Relaxed structures: Ga2AuBi3

Films of Ga2AuBi3 with (11-20) faces were cut to different thicknesses. Each has the bulk's composition, and bare surfaces. Indices refer to the conventional cell of the ordered crystal (P6/mmm). The in-plane lattice was held at the bulk's, and all atoms relaxed.

The (11-20) surface of Ga2AuBi3 (P6/mmm), 5.4 Å film, relaxed in PBEsol (VASP):
12
Lattice="5.8143 0 0 0 9.4161 0 0 0 15.7181" pbc="T T F"
Bi 0 2.105 6.298
Bi 0 7.312 6.298
Bi 2.907 4.708 6.416
Ga 2.907 1.337 6.641
Ga 2.907 8.079 6.641
Au 0 4.708 7.364
Au 0 0 8.354
Ga 2.907 3.371 9.077
Ga 2.907 6.045 9.077
Bi 2.907 0 9.302
Bi 0 2.604 9.42
Bi 0 6.813 9.42

The (11-20) surface of Ga2AuBi3 (P6/mmm), 8.2 Å film, relaxed in PBEsol (VASP):
18
Lattice="5.8143 0 0 0 9.4161 0 0 0 18.4362" pbc="T T F"
Bi 0 1.595 6.446
Bi 0 7.822 6.446
Au 0 4.708 6.537
Bi 2.907 4.708 6.636
Ga 2.907 1.755 6.91
Ga 2.907 7.661 6.91
Au 0 0 9.218
Bi 2.907 0 9.218
Bi 0 2.993 9.218
Ga 2.907 3.263 9.218
Ga 2.907 6.153 9.218
Bi 0 6.423 9.218
Ga 2.907 1.755 11.526
Ga 2.907 7.661 11.526
Bi 2.907 4.708 11.8
Au 0 4.708 11.899
Bi 0 1.595 11.99
Bi 0 7.822 11.99

The (11-20) surface of Ga2AuBi3 (P6/mmm), 10.9 Å film, relaxed in PBEsol (VASP):
24
Lattice="5.8143 0 0 0 9.4161 0 0 0 21.1543" pbc="T T F"
Bi 0 1.791 6.329
Bi 0 7.625 6.329
Au 0 4.708 6.514
Bi 2.907 4.708 6.662
Ga 2.907 1.397 6.827
Ga 2.907 8.019 6.827
Au 0 0 8.845
Ga 2.907 3.09 9.105
Ga 2.907 6.326 9.105
Bi 0 3.054 9.178
Bi 0 6.362 9.178
Bi 2.907 0 9.532
Bi 2.907 4.708 11.622
Ga 2.907 1.618 12.049
Bi 0 1.654 11.976
Bi 0 7.762 11.976
Ga 2.907 7.799 12.049
Au 0 4.708 12.309
Ga 2.907 3.311 14.327
Ga 2.907 6.105 14.327
Bi 2.907 0 14.492
Au 0 0 14.64
Bi 0 2.917 14.825
Bi 0 6.499 14.825
